Relaxed structures: Cu2SiS3

Shear strain was applied to Cu2SiS3 between [010] and [100]. The strain is the decrease of the right angle between them, in hundredths of a radian. Only the atoms relaxed in the strained cells.

Cu2SiS3 (Cc), relaxed in PBEsol+D3(BJ) (SIESTA):
{"group": "Cc", "cell": {"a": 6.231, "b": 10.985, "c": 6.224, "beta": 108.44}, "sites": [["Cu", "4a", 0.4984, 0.2427, 0.0005], ["Cu", "4a", 0.4985, 0.4127, 0.5012], ["S", "4a", 0.1147, 0.4238, 0.356], ["S", "4a", 0.1178, 0.2582, 0.8793], ["S", "4a", 0.12, 0.0849, 0.382], ["Si", "4a", 0.4763, 0.0856, 0.4785]]}

Cu2SiS3 (Cc), +1.8% shear strain between [010] and [100], relaxed in HSE06 (our DFT code):
12
Lattice="-5.6445 -3.2261 0.0275 5.5869 -3.1257 0.0266 0.0184 1.9766 5.9825" pbc="T T T"
Cu -4.63 -3.215 0.033
Si -0.969 -3.299 0.159
S -0.988 -5.307 0.736
S -2.675 -2.232 0.723
S 0.797 -2.192 0.918
Cu -2.769 -2.242 3.01
Cu 4.61 -2.131 3.021
Si 0.917 -2.297 3.148
S 0.899 -4.303 3.731
S 2.619 -1.214 3.705
S -0.849 -1.208 3.909
Cu 2.761 -1.189 5.993

Cu2SiS3 (Cc), +1.8% shear strain between [010] and [100], relaxed in PBEsol (our DFT code):
12
Lattice="-5.5291 -3.182 0 5.4727 -3.0829 0 0.018 2.0001 5.9369" pbc="T T T"
Cu -4.565 -3.187 0
Si -0.968 -3.244 0.127
S -0.985 -5.271 0.707
S -2.686 -2.178 0.718
S 0.817 -2.129 0.851
Cu -2.692 -2.179 2.962
Cu 4.543 -2.094 2.966
Si 0.92 -2.228 3.093
S 0.894 -4.253 3.678
S 2.633 -1.142 3.68
S -0.867 -1.136 3.818
Cu 2.684 -1.121 5.925

Cu2SiS3 (Cc), +1.8% shear strain between [010] and [100], relaxed in r2SCAN (our DFT code):
12
Lattice="-5.5803 -3.2036 0.0098 5.5234 -3.1039 0.0095 0.0182 1.9953 5.9641" pbc="T T T"
Cu -4.597 -3.211 0.017
Si -0.972 -3.268 0.137
S -0.985 -5.284 0.719
S -2.682 -2.204 0.718
S 0.811 -2.159 0.876
Cu -2.729 -2.203 2.985
Cu 4.576 -2.118 2.996
Si 0.921 -2.255 3.117
S 0.895 -4.269 3.704
S 2.628 -1.173 3.693
S -0.861 -1.167 3.858
Cu 2.722 -1.144 5.96

Cu2SiS3 (Cc), +1.8% shear strain between [010] and [100], relaxed in PBEsol+D3(BJ) (SIESTA):
12
Lattice="-5.5204 -3.1649 0.0054 5.4641 -3.0665 0.0053 0.018 1.9793 5.901" pbc="T T T"
Si -0.971 -3.228 0.133
S -0.982 -5.258 0.703
S -2.688 -2.158 0.72
S 0.806 -2.114 0.854
Cu 4.531 -2.09 2.947
Cu -2.671 -2.168 2.957
Si 0.92 -2.224 3.082
S 0.893 -4.252 3.66
S 2.633 -1.137 3.661
S -0.859 -1.129 3.803
Cu -4.53 -1.198 5.904
Cu 2.666 -1.113 5.898

Cu2SiS3 (Cc), +3.6% shear strain between [010] and [100], relaxed in HSE06 (our DFT code):
12
Lattice="-5.6733 -3.2763 0.0279 5.5582 -3.0755 0.0262 0.0368 1.9766 5.9825" pbc="T T T"
Cu -4.644 -3.26 0.035
Si -1 -3.307 0.16
S -1.037 -5.316 0.734
S -2.706 -2.247 0.727
S 0.765 -2.19 0.919
Cu -2.777 -2.274 3.014
Cu 4.603 -2.082 3.019
Si 0.895 -2.291 3.147
S 0.86 -4.296 3.733
S 2.595 -1.199 3.701
S -0.869 -1.21 3.91
Cu 2.761 -1.155 5.989

Cu2SiS3 (Cc), +3.6% shear strain between [010] and [100], relaxed in PBEsol (our DFT code):
12
Lattice="-5.5572 -3.2315 0 5.4445 -3.0334 0 0.036 2.0001 5.9369" pbc="T T T"
Cu -4.579 -3.233 0.001
Si -0.996 -3.254 0.128
S -1.034 -5.281 0.705
S -2.716 -2.196 0.721
S 0.787 -2.125 0.853
Cu -2.699 -2.207 2.964
Cu 4.535 -2.046 2.965
Si 0.9 -2.221 3.092
S 0.853 -4.246 3.68
S 2.61 -1.124 3.676
S -0.887 -1.139 3.818
Cu 2.684 -1.09 5.922

Cu2SiS3 (Cc), +3.6% shear strain between [010] and [100], relaxed in r2SCAN (our DFT code):
12
Lattice="-5.6087 -3.2534 0.01 5.4949 -3.054 0.0094 0.0363 1.9953 5.9641" pbc="T T T"
Cu -4.61 -3.257 0.017
Si -1 -3.277 0.138
S -1.033 -5.294 0.717
S -2.712 -2.221 0.722
S 0.781 -2.156 0.877
Cu -2.737 -2.233 2.988
Cu 4.567 -2.069 2.994
Si 0.9 -2.248 3.115
S 0.853 -4.262 3.705
S 2.603 -1.156 3.689
S -0.882 -1.17 3.858
Cu 2.723 -1.112 5.957

Cu2SiS3 (Cc), +3.6% shear strain between [010] and [100], relaxed in PBEsol+D3(BJ) (SIESTA):
12
Lattice="-5.5485 -3.2142 0.0055 5.4359 -3.0172 0.0052 0.0359 1.9793 5.901" pbc="T T T"
Cu -4.56 -3.225 0.005
Si -1 -3.237 0.134
S -1.032 -5.267 0.7
S -2.719 -2.174 0.724
S 0.775 -2.112 0.856
Cu 4.525 -2.04 2.944
Cu -2.678 -2.199 2.962
Si 0.898 -2.218 3.081
S 0.852 -4.244 3.662
S 2.609 -1.121 3.656
S -0.88 -1.13 3.803
Cu 2.667 -1.082 5.893

Cu2SiS3 (Cc), +5.4% shear strain between [010] and [100], relaxed in HSE06 (our DFT code):
12
Lattice="-5.7021 -3.3265 0.0283 5.5294 -3.0253 0.0258 0.0551 1.9766 5.9825" pbc="T T T"
Cu -4.658 -3.306 0.037
Si -1.03 -3.315 0.161
S -1.086 -5.325 0.733
S -2.736 -2.262 0.731
S 0.733 -2.188 0.92
Cu -2.782 -2.304 3.017
Cu 4.595 -2.032 3.017
Si 0.874 -2.286 3.146
S 0.82 -4.29 3.735
S 2.57 -1.185 3.696
S -0.89 -1.213 3.911
Cu 2.759 -1.12 5.984

Cu2SiS3 (Cc), +5.4% shear strain between [010] and [100], relaxed in PBEsol (our DFT code):
12
Lattice="-5.5854 -3.281 0 5.4163 -2.9839 0 0.054 2.0001 5.9369" pbc="T T T"
Cu -4.592 -3.276 0.002
Si -1.025 -3.264 0.129
S -1.085 -5.292 0.704
S -2.745 -2.214 0.724
S 0.755 -2.122 0.854
Cu -2.705 -2.236 2.967
Cu 4.527 -1.997 2.963
Si 0.881 -2.215 3.091
S 0.812 -4.239 3.681
S 2.585 -1.107 3.673
S -0.906 -1.142 3.819
Cu 2.682 -1.059 5.919

Cu2SiS3 (Cc), +5.4% shear strain between [010] and [100], relaxed in r2SCAN (our DFT code):
12
Lattice="-5.6372 -3.3032 0.0101 5.4665 -3.0042 0.0092 0.0545 1.9953 5.9641" pbc="T T T"
Cu -4.624 -3.301 0.019
Si -1.029 -3.286 0.139
S -1.083 -5.304 0.716
S -2.742 -2.237 0.725
S 0.749 -2.154 0.879
Cu -2.744 -2.262 2.991
Cu 4.559 -2.019 2.993
Si 0.879 -2.243 3.114
S 0.814 -4.255 3.708
S 2.579 -1.14 3.685
S -0.901 -1.174 3.859
Cu 2.721 -1.08 5.952

Cu2SiS3 (Cc), +5.4% shear strain between [010] and [100], relaxed in PBEsol+D3(BJ) (SIESTA):
12
Lattice="-5.5767 -3.2634 0.0056 5.4078 -2.968 0.0051 0.0539 1.9793 5.901" pbc="T T T"
Cu -4.571 -3.271 0.008
Si -1.029 -3.246 0.135
S -1.081 -5.278 0.697
S -2.749 -2.191 0.728
S 0.743 -2.11 0.858
Cu 4.517 -1.988 2.941
Cu -2.684 -2.23 2.964
Si 0.877 -2.213 3.08
S 0.811 -4.238 3.666
S 2.584 -1.104 3.652
S -0.9 -1.132 3.803
Cu 2.668 -1.05 5.888
